Crystal record: Au2CuAg5 (I4/mmm)

Au2CuAg5 was built from AuCu3 (Pm-3m) by replacing 83.3% of the Cu by Ag in an ordered pattern.

How was it computed?
Our DFT code relaxed the cell in r2SCAN, with our DFT code's soft PAW datasets, plane waves to 500 eV, Gaussian smearing of 0.1 eV. A copy was also relaxed with PBEsol (our DFT code) and the machine-learned potential MACE-MPA-0.

Computing times, on virtual CPUs of a shared AMD EPYC server
Method | k-points | One run
r2SCAN (our DFT code) | 10×10×10 | 95 s on 1 CPU
r2SCAN (VASP) | 10×10×10 | not given
PBEsol (our DFT code) | 10×10×10 | 53 s on 1 CPU
r2SCAN+SOC (our DFT code) | 10×10×10 | 2.1 min on 8 CPUs
HSE06 (our DFT code) | 8×8×8 | 50 s on 12 CPUs
MACE-MPA-0 | n/a | under 1 s on 1 CPU
One run is the wall time to compute the 8-atom cell from scratch, at fixed geometry with those k-points, plus any analysis of its bands, orbitals and charges, which differs between methods.

The density of states is a broadened average over interpolated bands, and can be 20% or more from the value at the Fermi level itself.

Where are the atoms?
data_Au2CuAg5
_symmetry_space_group_name_H-M 'I4/mmm'
_symmetry_Int_Tables_number 139
_cell_length_a 5.706
_cell_length_b 5.706
_cell_length_c 8.188
_cell_angle_alpha 90
_cell_angle_beta 90
_cell_angle_gamma 90
loop_
_atom_site_label
_atom_site_fract_x
_atom_site_fract_y
_atom_site_fract_z
Ag1 0.25 0.25 0.25
Ag2 0 0 0
Cu1 0 0 0.5
Au1 0 0.5 0

What does the calculation predict?
Property | r2SCAN | PBEsol | MACE-MPA-0
Formation energy (eV/atom) | −0.015 | −0.008 | −0.004
Volume per atom (Å³) | 16.66 | 16.12 | 17.32
Bulk modulus (GPa) | n/a | 137 | 97
Density of states within 0.4 eV of E_F (states/eV per atom) | 0.26 | 0.28 | n/a
Shear modulus (GPa) | n/a | 40 | 29
Debye temperature from elasticity (K) | n/a | 235 | 202

It has no band gap in r2SCAN. It has none in HSE06 either.

What is known of its stability?
At 0 K, PBEsol finds no imaginary vibration at the zone centre. Its r2SCAN energy of mixing from AuCu3 and AuAg3 in the Pm-3m structure is +42 meV/atom.